Pb3Fe2CrO8 (P21)

The starting structure is that of Ca3Fe2TiO8 (P21), with Ca replaced by Pb, and Ti replaced by Cr.

VASP relaxed the atoms and the lattice in PBE+U, with PBE PAW potentials (O, Cr_pv, Fe_pv, Pb_d), a 520 eV cutoff, Gaussian smearing of 0.05 eV, U = 3.7 eV on Cr d, U = 5.3 eV on Fe d and 4×4×2 k-points along the computed cell's own vectors. r2SCAN was run once at that geometry, with no U, from the same starting spins. Its potential for Cr has the 3p shell in the core. The spins are collinear and spin–orbit coupling is left out, so no moment has an orbital part. An atom's moment is the part within a sphere round it, so the atoms' moments needn't add up to the cell's. In a test, such moments on V to Ni lay typically 0.2 to 0.4 μB from measured ordered moments. In a test, a search of spin orders like the one below ended with antiparallel spins for three in four known antiferromagnets, and with parallel ones for seven in eight ferromagnets.

Computing times, on virtual CPUs of a shared server
Method | k-points | Work | Runs | Total CPU time
PBE+U (VASP) | 4×4×2 | 1 cell of 28 atoms, relaxed | 7 | 8 h
r2SCAN (VASP) | 4×4×2 | 1 cell of 28 atoms, fixed geometry | 1 | 2.8 h
A total includes any relaxation, mostly from another method's geometry, and further runs for band edges, spin states, other properties or references, whose cells and meshes can differ.

A machine-learned potential finds that the relaxed structure, once disturbed, distorts and gains about 8 meV per atom or more. In a metal, r2SCAN tends to overstate moments. The PBE+U formation energy is against the pure elements, each relaxed by the same method but with no U on Cr or Fe. It includes the fitted corrections of Wang et al. (2021) that the Materials Project uses: −0.687 eV for each O, −1.999 eV for each Cr and −2.256 eV for each Fe. In a test on known compounds, such values lay typically 0.05 eV per atom from measured enthalpies, and over 0.18 in one case of ten. It doesn't show whether the crystal is stable against other compounds.

The crystal is monoclinic (P21). Its 28-atom cell in fractional coordinates:
a, b, c = 5.713, 5.692, 11.852 Å; α, β, γ = 90°, 90.28°, 90°
O 0.9913 0.7333 0.6635
O 0.9876 0.7306 0.3302
O 0.0087 0.2333 0.3365
O 0.0124 0.2306 0.6698
O 0.5026 0.7467 0.6896
O 0.5004 0.737 0.3081
O 0.4974 0.2467 0.3104
O 0.4996 0.237 0.6919
O 0.6061 0.6227 0.0216
O 0.3939 0.1227 0.9784
O 0.8392 0.9724 0.8691
O 0.7858 0.0354 0.1515
O 0.1608 0.4724 0.1309
O 0.2142 0.5354 0.8485
O 0.706 0.9727 0.4959
O 0.294 0.4727 0.5041
Cr 0.7427 0.9944 0.3268
Cr 0.2573 0.4944 0.6732
Fe 0.6808 0.9532 0.0056
Fe 0.3192 0.4532 0.9944
Fe 0.743 0.0018 0.6591
Fe 0.257 0.5018 0.3409
Pb 0.775 0.5061 0.8121
Pb 0.7736 0.4787 0.1968
Pb 0.225 0.0061 0.1879
Pb 0.2264 0.9787 0.8032
Pb 0.75 0.5469 0.5004
Pb 0.25 0.0469 0.4996

Spin moments in μB, in the same order of atoms:
PBE+U: 0.02 0.02 0.02 0.02 −0.02 0.02 −0.02 0.02 0.12 0.12 0.08 0.07 0.08 0.07 0.11 0.11 3.00 3.00 4.18 4.18 4.25 4.25 0.00 −0.16 0.00 −0.16 0.00 0.00
r2SCAN: 0.06 0.07 0.06 0.07 0.02 0.08 0.02 0.08 0.21 0.21 0.14 0.12 0.14 0.12 0.17 0.17 2.91 2.91 3.92 3.92 4.04 4.04 0.00 −0.13 0.00 −0.13 0.00 0.00

Net spin moment of the 28-atom cell: PBE+U gives 24.05 μB, r2SCAN gives 24.00 μB
Formation energy: PBE+U gives −1.606 eV/atom
Volume: PBE+U gives 13.76 Å³ per atom

In PBE+U the state given has parallel spins, and no gap or one of under 0.1 eV. Its spins started with sizes of 4 μB on Cr and 5 μB on Fe. The crystal was first relaxed from a start with parallel spins, and two other patterns of signs were then tried at that geometry. The first state is the one given. The nearest other had antiparallel spins that don't cancel, with a net moment of 5.16 μB for this cell, and lay 8 meV per atom of Cr or Fe above it. So small a difference leaves the true order open. The relaxation kept the symmetry of the atoms and their starting spins. Any distortions of under 0.02 Å were then averaged out.